Relaxed structures: Co2AlSn

The Al and Sn atoms of Co2AlSn were arranged in different patterns on the sites that they share. All patterns used one cell of 16 atoms with 8 of these sites, and the atoms and the lattice relaxed.

Co2AlSn (P4/mmm), P4/mmm order with 67% unlike pairs, spin-polarized, relaxed in PBEsol (VASP):
{"group": "P4/mmm", "cell": {"a": 4.171, "c": 3.015}, "sites": [["Al", "1a", 0, 0, 0], ["Co", "2e", 0, 0.5, 0.5], ["Sn", "1c", 0.5, 0.5, 0]]}

Co2AlSn (Cmcm), spin-polarized, relaxed in PBEsol (VASP):
{"group": "Cmcm", "cell": {"a": 5.926, "b": 8.465, "c": 4.177}, "sites": [["Al", "4c", 0, 0.117, 0.75], ["Co", "8g", 0.2452, 0.1199, 0.25], ["Sn", "4c", 0, 0.3655, 0.25]]}

Co2AlSn (P4/mmm), P4/mmm order with 33% unlike pairs, spin-polarized, relaxed in PBEsol (VASP):
{"group": "P4/mmm", "cell": {"a": 2.977, "c": 5.903}, "sites": [["Al", "1a", 0, 0, 0], ["Co", "2h", 0.5, 0.5, 0.2338], ["Sn", "1b", 0, 0, 0.5]]}
